Relaxed structures: Hf2TlC

A uniaxial stress strained Hf2TlC along [0001]. Positive strain is tensile. Indices refer to the conventional cell of the ordered crystal (P63/mmc). The atoms and the rest of the lattice relaxed, so that the only stress is the imposed one.

Hf2TlC (P63/mmc), -3% uniaxial strain along [0001], relaxed in r2SCAN (VASP):
{"group": "P6_3/mmc", "cell": {"a": 3.349, "c": 14.286}, "sites": [["C", "2a", 0, 0, 0], ["Hf", "4f", "1/3", "2/3", 0.0828], ["Tl", "2d", "1/3", "2/3", 0.75]]}

Hf2TlC (P63/mmc), -3% uniaxial strain along [0001], relaxed in PBEsol (Quantum ESPRESSO):
{"group": "P6_3/mmc", "cell": {"a": 3.327, "c": 14.227}, "sites": [["C", "2a", 0, 0, 0], ["Hf", "4f", "1/3", "2/3", 0.0831], ["Tl", "2d", "1/3", "2/3", 0.75]]}

Hf2TlC (P63/mmc), -1.5% uniaxial strain along [0001], relaxed in r2SCAN (VASP):
{"group": "P6_3/mmc", "cell": {"a": 3.339, "c": 14.507}, "sites": [["C", "2a", 0, 0, 0], ["Hf", "4f", "1/3", "2/3", 0.0822], ["Tl", "2d", "1/3", "2/3", 0.75]]}

Hf2TlC (P63/mmc), -1.5% uniaxial strain along [0001], relaxed in PBEsol (Quantum ESPRESSO):
{"group": "P6_3/mmc", "cell": {"a": 3.316, "c": 14.447}, "sites": [["C", "2a", 0, 0, 0], ["Hf", "4f", "1/3", "2/3", 0.0825], ["Tl", "2d", "1/3", "2/3", 0.75]]}

Hf2TlC (P63/mmc), +1.5% uniaxial strain along [0001], relaxed in r2SCAN (VASP):
{"group": "P6_3/mmc", "cell": {"a": 3.321, "c": 14.949}, "sites": [["C", "2a", 0, 0, 0], ["Hf", "4f", "1/3", "2/3", 0.081], ["Tl", "2d", "1/3", "2/3", 0.75]]}

Hf2TlC (P63/mmc), +1.5% uniaxial strain along [0001], relaxed in PBEsol (Quantum ESPRESSO):
{"group": "P6_3/mmc", "cell": {"a": 3.298, "c": 14.887}, "sites": [["C", "2a", 0, 0, 0], ["Hf", "4f", "1/3", "2/3", 0.0813], ["Tl", "2d", "1/3", "2/3", 0.75]]}

Hf2TlC (P63/mmc), +3% uniaxial strain along [0001], relaxed in r2SCAN (VASP):
{"group": "P6_3/mmc", "cell": {"a": 3.313, "c": 15.17}, "sites": [["C", "2a", 0, 0, 0], ["Hf", "4f", "1/3", "2/3", 0.0803], ["Tl", "2d", "1/3", "2/3", 0.75]]}

Hf2TlC (P63/mmc), +3% uniaxial strain along [0001], relaxed in PBEsol (Quantum ESPRESSO):
{"group": "P6_3/mmc", "cell": {"a": 3.289, "c": 15.107}, "sites": [["C", "2a", 0, 0, 0], ["Hf", "4f", "1/3", "2/3", 0.0807], ["Tl", "2d", "1/3", "2/3", 0.75]]}

Hf2TlC (P63/mmc), +3% uniaxial strain along [0001], other dimensions held, relaxed in r2SCAN (VASP):
{"group": "P6_3/mmc", "cell": {"a": 3.329, "c": 15.17}, "sites": [["C", "2a", 0, 0, 0], ["Hf", "4f", "1/3", "2/3", 0.0801], ["Tl", "2d", "1/3", "2/3", 0.75]]}

Hf2TlC (P63/mmc), +3% uniaxial strain along [0001], other dimensions held, relaxed in PBEsol (Quantum ESPRESSO):
{"group": "P6_3/mmc", "cell": {"a": 3.306, "c": 15.107}, "sites": [["C", "2a", 0, 0, 0], ["Hf", "4f", "1/3", "2/3", 0.0805], ["Tl", "2d", "1/3", "2/3", 0.75]]}
